Relaxed structures: GeSi2

Films of GeSi2 with (010) faces were cut to different thicknesses. Hydrogen caps every broken bond. Indices refer to the conventional cell of the ordered crystal (Imma). On the cubic axes of the simpler crystal in which Si and Ge aren't told apart, (010) is of the type {110}. The in-plane lattice was held at the bulk's, and all atoms relaxed.

The (010) surface of GeSi2 (Imma), 5.8 Å film, hydrogen-capped, relaxed in PBEsol (Quantum ESPRESSO):
10
Lattice="5.4989 0 0 0 3.8964 0 0 0 19.307" pbc="T T F"
H 2.556 0 6.498
H 0.193 1.948 6.498
Si 3.467 0 7.699
Si 4.781 1.948 7.699
Ge 2.1 0 9.653
Ge 0.65 1.948 9.653
Si 3.467 0 11.608
Si 4.781 1.948 11.608
H 2.556 0 12.809
H 0.193 1.948 12.809

The (010) surface of GeSi2 (Imma), 11.7 Å film, hydrogen-capped, relaxed in PBEsol (Quantum ESPRESSO):
16
Lattice="5.4989 0 0 0 3.8964 0 0 0 25.1428" pbc="T T F"
H 2.557 0 6.497
H 0.192 1.948 6.497
Si 3.467 0 7.699
Si 4.781 1.948 7.699
Ge 2.101 0 9.659
Ge 0.648 1.948 9.659
Si 3.456 0 11.633
Si 4.792 1.948 11.633
Si 2.043 0 13.51
Si 0.707 1.948 13.51
Ge 3.398 0 15.484
Ge 4.851 1.948 15.484
Si 2.032 0 17.444
Si 0.718 1.948 17.444
H 2.941 0 18.645
H 5.307 1.948 18.645

The (010) surface of GeSi2 (Imma), 17.5 Å film, hydrogen-capped, relaxed in PBEsol (Quantum ESPRESSO):
22
Lattice="5.4989 0 0 0 3.8964 0 0 0 30.9787" pbc="T T F"
H 2.557 0 6.497
H 0.192 1.948 6.497
Si 3.467 0 7.698
Si 4.781 1.948 7.698
Ge 2.101 0 9.659
Ge 0.648 1.948 9.659
Si 3.456 0 11.633
Si 4.792 1.948 11.633
Si 2.042 0 13.51
Si 0.707 1.948 13.51
Ge 3.396 0 15.489
Ge 4.852 1.948 15.489
Si 2.042 0 17.469
Si 0.707 1.948 17.469
Si 3.456 0 19.346
Si 4.792 1.948 19.346
Ge 2.101 0 21.32
Ge 0.648 1.948 21.32
Si 3.467 0 23.28
Si 4.781 1.948 23.28
H 2.557 0 24.482
H 0.192 1.948 24.482
